Relaxed structures: Ni3Cu3Sn2

Biaxial strain was applied to Ni3Cu3Sn2 in the (001) plane. Positive strain is tensile. Indices refer to the conventional cell of the ordered crystal (Pmm2). The atoms and the rest of the lattice relaxed, so that the only stress is the imposed one.

Ni3Cu3Sn2 (Pmm2), relaxed in LDA (VASP):
{"group": "Pmm2", "cell": {"a": 4.194, "b": 5.294, "c": 4.555}, "sites": [["Cu", "1c", 0.5, 0, 0.299], ["Cu", "2h", 0.5, 0.2552, 0.8414], ["Ni", "1b", 0, 0.5, 0.6832], ["Ni", "2g", 0, 0.2508, 0.1656], ["Sn", "1a", 0, 0, 0.6665], ["Sn", "1d", 0.5, 0.5, 0.3374]]}

Ni3Cu3Sn2 (Pmm2), -1.2% biaxial strain in the (001) plane, relaxed in LDA (VASP):
{"group": "Pmm2", "cell": {"a": 4.144, "b": 5.23, "c": 4.627}, "sites": [["Cu", "1c", 0.5, 0, 0.2966], ["Cu", "2h", 0.5, 0.2564, 0.8457], ["Ni", "1b", 0, 0.5, 0.683], ["Ni", "2g", 0, 0.2503, 0.1624], ["Sn", "1a", 0, 0, 0.6623], ["Sn", "1d", 0.5, 0.5, 0.3419]]}

Ni3Cu3Sn2 (Pmm2), +1.2% biaxial strain in the (001) plane, relaxed in LDA (VASP):
{"group": "Pmm2", "cell": {"a": 4.245, "b": 5.357, "c": 4.488}, "sites": [["Cu", "1c", 0.5, 0, 0.3008], ["Cu", "2h", 0.5, 0.2534, 0.837], ["Ni", "1b", 0, 0.5, 0.684], ["Ni", "2g", 0, 0.2516, 0.1689], ["Sn", "1a", 0, 0, 0.6706], ["Sn", "1d", 0.5, 0.5, 0.333]]}

Ni3Cu3Sn2 (Pmm2), +2.4% biaxial strain in the (001) plane, relaxed in LDA (VASP) (doubtful):
{"group": "Pmm2", "cell": {"a": 4.295, "b": 5.421, "c": 4.427}, "sites": [["Cu", "1c", 0.5, 0, 0.3021], ["Cu", "2h", 0.5, 0.2514, 0.8326], ["Ni", "1b", 0, 0.5, 0.6853], ["Ni", "2g", 0, 0.2527, 0.1723], ["Sn", "1a", 0, 0, 0.6744], ["Sn", "1d", 0.5, 0.5, 0.3285]]}

Ni3Cu3Sn2 (Pmm2), +2.4% biaxial strain in the (001) plane, other dimensions held, relaxed in LDA (VASP):
{"group": "Pmm2", "cell": {"a": 4.295, "b": 5.421, "c": 4.555}, "sites": [["Cu", "1c", 0.5, 0, 0.298], ["Cu", "2h", 0.5, 0.2547, 0.8385], ["Ni", "1b", 0, 0.5, 0.6836], ["Ni", "2g", 0, 0.2517, 0.1685], ["Sn", "1a", 0, 0, 0.6705], ["Sn", "1d", 0.5, 0.5, 0.334]]}
